Relaxed structures: BaPtSn

In BaPtSn, a fraction x of the Ba atoms was replaced by La. Every composition used one cell of 9 atoms with 3 of these sites, and the atoms and the lattice relaxed.

BaPtSn (P-6m2), relaxed in r2SCAN (our DFT code):
{"group": "P-6m2", "cell": {"a": 4.608, "c": 4.918}, "sites": [["Ba", "1a", 0, 0, 0], ["Pt", "1d", "1/3", "2/3", 0.5], ["Sn", "1f", "2/3", "1/3", 0.5]]}

BaPtSn (P-6m2), relaxed in rev-vdW-DF2 (VASP):
{"group": "P-6m2", "cell": {"a": 4.658, "c": 4.673}, "sites": [["Ba", "1a", 0, 0, 0], ["Pt", "1d", "1/3", "2/3", 0.5], ["Sn", "1f", "2/3", "1/3", 0.5]]}

BaPtSn (P-6m2), relaxed in LAK (VASP):
{"group": "P-6m2", "cell": {"a": 4.688, "c": 4.979}, "sites": [["Ba", "1a", 0, 0, 0], ["Pt", "1d", "1/3", "2/3", 0.5], ["Sn", "1f", "2/3", "1/3", 0.5]]}

BaPtSn (P-6m2), relaxed in MS-PBEl (VASP):
{"group": "P-6m2", "cell": {"a": 4.593, "c": 4.956}, "sites": [["Ba", "1a", 0, 0, 0], ["Pt", "1d", "1/3", "2/3", 0.5], ["Sn", "1f", "2/3", "1/3", 0.5]]}

BaPtSn (P-6m2), relaxed in HSE06 (our DFT code):
{"group": "P-6m2", "cell": {"a": 4.636, "c": 4.812}, "sites": [["Ba", "1a", 0, 0, 0], ["Pt", "1d", "1/3", "2/3", 0.5], ["Sn", "1f", "2/3", "1/3", 0.5]]}

BaPtSn (P-6m2), relaxed in HSEsol (our DFT code):
{"group": "P-6m2", "cell": {"a": 4.606, "c": 4.685}, "sites": [["Ba", "1a", 0, 0, 0], ["Pt", "1d", "1/3", "2/3", 0.5], ["Sn", "1f", "2/3", "1/3", 0.5]]}

Ba2LaPt3Sn3 (R32), unstable to distortion according to a learned potential, relaxed in PBEsol (our DFT code):
{"group": "R32", "cell": {"a": 8.04, "c": 12.927}, "sites": [["Ba", "6c", 0, 0, 0.3339], ["La", "3a", 0, 0, 0], ["Pt", "9e", 0, 0.6635, 0.5], ["Sn", "9e", 0, 0.3336, 0.5]]}

Ba2LaPt3Sn3 (R32), unstable to distortion according to a learned potential, relaxed in rev-vdW-DF2 (VASP):
{"group": "R32", "cell": {"a": 8.118, "c": 12.955}, "sites": [["Ba", "6c", 0, 0, 0.3339], ["La", "3a", 0, 0, 0], ["Pt", "9e", 0, 0.663, 0.5], ["Sn", "9e", 0, 0.3335, 0.5]]}

Ba2LaPt3Sn3 (R32), unstable to distortion according to a learned potential, relaxed in LAK (VASP):
{"group": "R32", "cell": {"a": 8.195, "c": 13.639}, "sites": [["Ba", "6c", 0, 0, 0.3341], ["La", "3a", 0, 0, 0], ["Pt", "9e", 0, 0.6637, 0.5], ["Sn", "9e", 0, 0.3347, 0.5]]}

Ba2LaPt3Sn3 (R32), unstable to distortion according to a learned potential, relaxed in MS-PBEl (VASP):
{"group": "R32", "cell": {"a": 8.036, "c": 13.434}, "sites": [["Ba", "6c", 0, 0, 0.3338], ["La", "3a", 0, 0, 0], ["Pt", "9e", 0, 0.6638, 0.5], ["Sn", "9e", 0, 0.3338, 0.5]]}

Ba2LaPt3Sn3 (R32), unstable to distortion according to a learned potential, relaxed in HSE06 (our DFT code):
{"group": "R32", "cell": {"a": 8.09, "c": 13.22}, "sites": [["Ba", "6c", 0, 0, 0.3341], ["La", "3a", 0, 0, 0], ["Pt", "9e", 0, 0.6637, 0.5], ["Sn", "9e", 0, 0.334, 0.5]]}

Ba2LaPt3Sn3 (R32), unstable to distortion according to a learned potential, relaxed in HSEsol (our DFT code):
{"group": "R32", "cell": {"a": 8.026, "c": 12.981}, "sites": [["Ba", "6c", 0, 0, 0.3341], ["La", "3a", 0, 0, 0], ["Pt", "9e", 0, 0.6638, 0.5], ["Sn", "9e", 0, 0.3339, 0.5]]}

BaLa2Pt3Sn3 (R32), unstable to distortion according to a learned potential, relaxed in PBEsol (our DFT code):
{"group": "R32", "cell": {"a": 8.09, "c": 12.052}, "sites": [["Ba", "3a", 0, 0, 0], ["La", "6c", 0, 0, 0.3338], ["Pt", "9e", 0, 0.6724, 0.5], ["Sn", "9e", 0, 0.3348, 0.5]]}

BaLa2Pt3Sn3 (R32), unstable to distortion according to a learned potential, relaxed in rev-vdW-DF2 (VASP):
{"group": "R32", "cell": {"a": 8.161, "c": 12.118}, "sites": [["Ba", "3a", 0, 0, 0], ["La", "6c", 0, 0, 0.334], ["Pt", "9e", 0, 0.6733, 0.5], ["Sn", "9e", 0, 0.3351, 0.5]]}

BaLa2Pt3Sn3 (R32), unstable to distortion according to a learned potential, relaxed in HSE06 (our DFT code):
{"group": "R32", "cell": {"a": 8.132, "c": 12.34}, "sites": [["Ba", "3a", 0, 0, 0], ["La", "6c", 0, 0, 0.3329], ["Pt", "9e", 0, 0.6714, 0.5], ["Sn", "9e", 0, 0.3338, 0.5]]}

LaPtSn (P-6m2), relaxed in r2SCAN (our DFT code):
{"group": "P-6m2", "cell": {"a": 4.702, "c": 3.921}, "sites": [["La", "1a", 0, 0, 0], ["Pt", "1d", "1/3", "2/3", 0.5], ["Sn", "1f", "2/3", "1/3", 0.5]]}

LaPtSn (P-6m2), relaxed in PBEsol (our DFT code):
{"group": "P-6m2", "cell": {"a": 4.681, "c": 3.798}, "sites": [["La", "1a", 0, 0, 0], ["Pt", "1d", "1/3", "2/3", 0.5], ["Sn", "1f", "2/3", "1/3", 0.5]]}

LaPtSn (P-6m2), relaxed in rev-vdW-DF2 (VASP):
{"group": "P-6m2", "cell": {"a": 4.718, "c": 3.823}, "sites": [["La", "1a", 0, 0, 0], ["Pt", "1d", "1/3", "2/3", 0.5], ["Sn", "1f", "2/3", "1/3", 0.5]]}

LaPtSn (P-6m2), relaxed in LAK (VASP):
{"group": "P-6m2", "cell": {"a": 4.762, "c": 4.003}, "sites": [["La", "1a", 0, 0, 0], ["Pt", "1d", "1/3", "2/3", 0.5], ["Sn", "1f", "2/3", "1/3", 0.5]]}

LaPtSn (P-6m2), relaxed in MS-PBEl (VASP):
{"group": "P-6m2", "cell": {"a": 4.684, "c": 3.889}, "sites": [["La", "1a", 0, 0, 0], ["Pt", "1d", "1/3", "2/3", 0.5], ["Sn", "1f", "2/3", "1/3", 0.5]]}

LaPtSn (P-6m2), relaxed in HSE06 (our DFT code):
{"group": "P-6m2", "cell": {"a": 4.706, "c": 3.874}, "sites": [["La", "1a", 0, 0, 0], ["Pt", "1d", "1/3", "2/3", 0.5], ["Sn", "1f", "2/3", "1/3", 0.5]]}

LaPtSn (P-6m2), relaxed in HSEsol (our DFT code):
{"group": "P-6m2", "cell": {"a": 4.671, "c": 3.818}, "sites": [["La", "1a", 0, 0, 0], ["Pt", "1d", "1/3", "2/3", 0.5], ["Sn", "1f", "2/3", "1/3", 0.5]]}
